Tetragonal Hf2TaCu from first principles

Hf2TaCu was built from Hf2TaNi (P4/mmm) by replacing Ni by Cu.

How was it computed?
The geometry is from r2SCAN (500 eV cutoff) under symmetry constraints. Values from the hybrid HSE06 follow a separate relaxation.

Computing times, on virtual CPUs of a shared AMD EPYC server
Method | k-points | One run
r2SCAN | 12×12×5 | 43 s on 1 CPU
r2SCAN (second run) | 12×12×5 | 32 s on 1 CPU
HSE06 | 10×10×4 | 85 s on 4 CPUs
One run is the wall time to compute the 4-atom cell from scratch, at fixed geometry with those k-points, plus any analysis of its bands, orbitals and charges, which differs between methods.

The plasma energy is the unscreened one, from the bands' slopes on the Fermi surface, which was sampled on a fine grid of its own, and not on the k-mesh. It is not the plasmon's energy, which is shifted by transitions between bands. Among metals that have been measured, Drude fits to optical data mostly come within 10% of such values for simple and noble metals. They are up to about 40% lower for transition metals and their compounds, and lower still for strongly correlated ones. The mean over directions is a root mean square, and can be far from the value in any one direction: here the values in the basal plane and along c differ by a factor of up to 1.6. Spin-orbit coupling can matter with Hf and Ta: in tests on metals with 5d elements, it lowered the plasma energy by 5% typically and 17% at most. The product ρλ of resistivity and mean free path follows from the Fermi surface alone, which was sampled on a fine grid of its own, and not on the k-mesh. It assumes one mean free path λ for all electrons, and gives neither ρ nor λ by itself. The smaller it is, the less resistivity a thin film's or wire's surfaces add. As a guide to real films it is rough: among metals that have been measured, fits to resistivity against thickness match it for some, and are larger for most, at times tenfold. The mean over directions is a harmonic one, and can be far from the value in any one direction: here the values in the basal plane and along c differ by a factor of up to 2.2. Spin-orbit coupling can matter with Hf and Ta: in tests on W and Pt, it raised ρλ by 10 to 25%. HSE06 tends to make a metal's bands too wide and its moments too large, so a GGA is often nearer to measurement.

What does the calculation predict?
Property | r2SCAN | HSE06
Formation energy (eV/atom) | −0.012 | 0.004
Volume per atom (Å³) | 18.53 | 18.94
Drude plasma energy (mean over directions), in eV | 4.49 | n/a
Resistivity times mean free path, ρλ (mean over directions), in 10⁻¹⁶ Ω m² | 10.4 | n/a

It has no band gap in r2SCAN, and the states at the Fermi level are mainly Hf d and Ta d. It has none in HSE06 either. The machine-learned potential MACE-MPA-0 has no result, as it relaxes the parent to another structure.

What is known of its stability?
At 0 K, r2SCAN finds no imaginary vibration at the zone centre, though PBEsol in a DFT program finds an imaginary vibration in a supercell of 128 atoms, which may only come from too few k-points.

Where are the atoms?
The crystal is tetragonal (P4/mmm). Its primitive cell in extended XYZ format, in Å:
4
Lattice="3.1341 0 0 0 3.1341 0 0 0 7.544" pbc="T T T"
Cu 1.567 1.567 3.772
Hf 0 0 2.024
Hf 0 0 5.52
Ta 1.567 1.567 0